Crystal record: Ti3MoRu4 (P4/mmm)

Ti3MoRu4 was built from Ti3TaRu4 (P4/mmm; itself made from TiRu by substitution) by replacing Ta by Mo.

Structure relaxed by r2SCAN in our DFT code. Also run on that structure: the hybrid HSE06 (our DFT code). Relaxed separately: PBEsol (our DFT code) and the machine-learned potential PET-OMat-S.

Computing times, on virtual CPUs of a shared Intel Xeon server
Method | k-points | One run
r2SCAN (our DFT code) | 11×11×3 | 43 s on 1 CPU
r2SCAN (VASP) | 11×11×3 | not given
PBEsol (our DFT code) | 11×11×3 | 48 s on 1 CPU
r2SCAN+SOC (our DFT code) | 11×11×3 | 79 s on 2 CPUs
HSE06 (our DFT code) | 9×9×3 | 64 s on 4 CPUs
HISS (our DFT code) | 9×9×3 | 85 s on 4 CPUs
PET-OMat-S | n/a | under 1 s on 1 CPU
One run is the wall time to compute the 8-atom cell from scratch, at fixed geometry with those k-points, plus any analysis of its bands, orbitals and charges, which differs between methods.

A machine-learned potential finds that this structure, once disturbed, distorts and gains at least 9 meV per atom. HSE06 tends to make a metal's bands too wide and its moments too large, so a GGA is often nearer to measurement. The density of states is a broadened average over interpolated bands, and can be 20% or more from the value at the Fermi level itself.

Property | Method and value
Formation energy (eV/atom) | r2SCAN gives −0.569, PBEsol gives −0.500, PET-OMat-S gives −0.501
Volume per atom (Å³) | r2SCAN gives 14.46, PBEsol gives 14.19, PET-OMat-S gives 14.67
Bulk modulus (GPa) | PET-OMat-S gives 221
Density of states at E_F (states/eV per atom) | r2SCAN gives 0.51, HSE06 gives 0.36, PBEsol gives 0.56
Highest phonon at Γ (cm⁻¹) | PBEsol gives 353, PET-OMat-S gives 351

It has no band gap in r2SCAN, and the states at the Fermi level are mainly Ru d, Mo d and Ti d. It has none in HSE06 or HISS either.

At 0 K, PBEsol finds no imaginary vibration at the zone centre, though PET-OMat-S finds it unstable, with imaginary vibration in a supercell of 32 atoms (down to 114i cm⁻¹).

The crystal is tetragonal, P4/mmm (No. 123), with a = 3.038 Å, c = 12.531 Å. Its sites are Ti 2g (0, 0, 0.2541), 1b (0, 0, 1/2); Ru 2h (1/2, 1/2, 0.1352), 2h (1/2, 1/2, 0.3772); Mo 1a (0, 0, 0).